Relaxed structures: Ti4SiC2Sb

One point defect at a time was put into Ti4SiC2Sb: Si-on-C antisite; Sb-on-Ti antisite (site 1 of 2). The perfect cell has 32 atoms. Its lattice was held, and the atoms relaxed.

Ti4SiC2Sb (P-6m2), relaxed in PBEsol (our DFT code):
{"group": "P-6m2", "cell": {"a": 3.108, "c": 12.962}, "sites": [["C", "2i", "2/3", "1/3", 0.2418], ["Sb", "1d", "1/3", "2/3", 0.5], ["Si", "1a", 0, 0, 0], ["Ti", "2g", 0, 0, 0.3283], ["Ti", "2h", "1/3", "2/3", 0.153]]}

Ti4SiC2Sb (P-6m2), relaxed in BEEF-vdW (VASP):
{"group": "P-6m2", "cell": {"a": 3.143, "c": 13.066}, "sites": [["C", "2i", "2/3", "1/3", 0.2411], ["Sb", "1d", "1/3", "2/3", 0.5], ["Si", "1a", 0, 0, 0], ["Ti", "2g", 0, 0, 0.3274], ["Ti", "2h", "1/3", "2/3", 0.1521]]}

A neutral Si-on-C antisite in Ti4SiC2Sb (P-6m2), 32-atom cell, relaxed in r2SCAN (our DFT code):
{"group": "P3m1", "cell": {"a": 6.284, "c": 12.991}, "sites": [["C", "1b", "1/3", "2/3", 0.7601], ["C", "3d", 0.3313, 0.1657, 0.2415], ["C", "3d", 0.3324, 0.1662, 0.7576], ["Sb", "1c", "2/3", "1/3", 0.5085], ["Sb", "3d", 0.1663, 0.3325, 0.5012], ["Si", "1a", 0, 0, 0.9933], ["Si", "1b", "1/3", "2/3", 0.2412], ["Si", "3d", 0.5083, 0.0166, 0.9982], ["Ti", "1a", 0, 0, 0.3278], ["Ti", "1a", 0, 0, 0.6721], ["Ti", "1c", "2/3", "1/3", 0.1541], ["Ti", "1c", "2/3", "1/3", 0.8438], ["Ti", "3d", 0.003, 0.5015, 0.6728], ["Ti", "3d", 0.1549, 0.3098, 0.1437], ["Ti", "3d", 0.167, 0.334, 0.848], ["Ti", "3d", 0.5135, 0.0271, 0.3367]]}

A neutral Si-on-C antisite in Ti4SiC2Sb (P-6m2), 32-atom cell, relaxed in PBEsol (our DFT code):
{"group": "P3m1", "cell": {"a": 6.215, "c": 12.962}, "sites": [["C", "1a", 0, 0, 0.7597], ["C", "3d", 0.5003, 0.0007, 0.7579], ["C", "3d", 0.5007, 0.0013, 0.2412], ["Sb", "1b", "1/3", "2/3", 0.5087], ["Sb", "3d", 0.3342, 0.1671, 0.5011], ["Si", "1a", 0, 0, 0.2414], ["Si", "1c", "2/3", "1/3", 0.993], ["Si", "3d", 0.1722, 0.3445, 0.9983], ["Ti", "1b", "1/3", "2/3", 0.1534], ["Ti", "1b", "1/3", "2/3", 0.8445], ["Ti", "1c", "2/3", "1/3", 0.328], ["Ti", "1c", "2/3", "1/3", 0.672], ["Ti", "3d", 0.1653, 0.3307, 0.6727], ["Ti", "3d", 0.1804, 0.3607, 0.337], ["Ti", "3d", 0.3326, 0.1663, 0.8475], ["Ti", "3d", 0.3573, 0.1787, 0.1439]]}

A neutral Si-on-C antisite in Ti4SiC2Sb (P-6m2), 32-atom cell, relaxed in BEEF-vdW (VASP):
{"group": "P3m1", "cell": {"a": 6.287, "c": 13.066}, "sites": [["C", "1a", 0, 0, 0.7606], ["C", "3d", 0.5004, 0.0007, 0.7585], ["C", "3d", 0.5008, 0.0016, 0.2404], ["Sb", "1b", "1/3", "2/3", 0.5089], ["Sb", "3d", 0.3342, 0.1671, 0.5011], ["Si", "1a", 0, 0, 0.241], ["Si", "1c", "2/3", "1/3", 0.993], ["Si", "3d", 0.173, 0.3461, 0.9982], ["Ti", "1b", "1/3", "2/3", 0.1528], ["Ti", "1b", "1/3", "2/3", 0.8451], ["Ti", "1c", "2/3", "1/3", 0.3269], ["Ti", "1c", "2/3", "1/3", 0.6728], ["Ti", "3d", 0.1652, 0.3304, 0.6736], ["Ti", "3d", 0.1807, 0.3613, 0.3362], ["Ti", "3d", 0.3326, 0.1663, 0.8485], ["Ti", "3d", 0.3567, 0.1784, 0.143]]}

A neutral Sb-on-Ti antisite (site 1 of 2) in Ti4SiC2Sb (P-6m2), 32-atom cell, relaxed in r2SCAN (our DFT code):
{"group": "P3m1", "cell": {"a": 6.284, "c": 12.991}, "sites": [["C", "1b", "1/3", "2/3", 0.2411], ["C", "1b", "1/3", "2/3", 0.7615], ["C", "3d", 0.3339, 0.167, 0.7613], ["C", "3d", 0.3495, 0.1747, 0.2344], ["Sb", "1a", 0, 0, 0.3194], ["Sb", "1c", "2/3", "1/3", 0.4947], ["Sb", "3d", 0.1707, 0.3414, 0.5099], ["Si", "1a", 0, 0, 0.0002], ["Si", "3d", 0.0073, 0.5037, 0.9984], ["Ti", "1a", 0, 0, 0.6719], ["Ti", "1c", "2/3", "1/3", 0.1423], ["Ti", "1c", "2/3", "1/3", 0.8524], ["Ti", "3d", 0.166, 0.332, 0.8492], ["Ti", "3d", 0.1693, 0.3386, 0.1489], ["Ti", "3d", 0.5, 0.0001, 0.3251], ["Ti", "3d", 0.5008, 0.0016, 0.6782]]}

A neutral Sb-on-Ti antisite (site 1 of 2) in Ti4SiC2Sb (P-6m2), 32-atom cell, relaxed in PBEsol (our DFT code):
{"group": "P3m1", "cell": {"a": 6.215, "c": 12.962}, "sites": [["C", "1b", "1/3", "2/3", 0.2409], ["C", "1b", "1/3", "2/3", 0.7617], ["C", "3d", 0.3337, 0.1669, 0.7616], ["C", "3d", 0.35, 0.175, 0.234], ["Sb", "1a", 0, 0, 0.3203], ["Sb", "1c", "2/3", "1/3", 0.496], ["Sb", "3d", 0.1702, 0.3404, 0.5094], ["Si", "1a", 0, 0, 0.0001], ["Si", "3d", 0.0066, 0.5033, 0.9984], ["Ti", "1a", 0, 0, 0.6722], ["Ti", "1c", "2/3", "1/3", 0.1425], ["Ti", "1c", "2/3", "1/3", 0.8519], ["Ti", "3d", 0.166, 0.3321, 0.8489], ["Ti", "3d", 0.1691, 0.3382, 0.1493], ["Ti", "3d", 0.5004, 0.0009, 0.3253], ["Ti", "3d", 0.5008, 0.0017, 0.6779]]}

A neutral Sb-on-Ti antisite (site 1 of 2) in Ti4SiC2Sb (P-6m2), 32-atom cell, relaxed in BEEF-vdW (VASP):
{"group": "P3m1", "cell": {"a": 6.287, "c": 13.066}, "sites": [["C", "1b", "1/3", "2/3", 0.2402], ["C", "1b", "1/3", "2/3", 0.7623], ["C", "3d", 0.3339, 0.167, 0.7623], ["C", "3d", 0.3505, 0.1753, 0.2331], ["Sb", "1a", 0, 0, 0.3198], ["Sb", "1c", "2/3", "1/3", 0.4957], ["Sb", "3d", 0.1704, 0.3407, 0.5099], ["Si", "1a", 0, 0, 0], ["Si", "3d", 0.0079, 0.504, 0.9984], ["Ti", "1a", 0, 0, 0.6731], ["Ti", "1c", "2/3", "1/3", 0.1409], ["Ti", "1c", "2/3", "1/3", 0.8532], ["Ti", "3d", 0.1661, 0.3321, 0.8498], ["Ti", "3d", 0.1691, 0.3382, 0.1484], ["Ti", "3d", 0.5004, 0.0009, 0.3242], ["Ti", "3d", 0.5008, 0.0017, 0.6788]]}
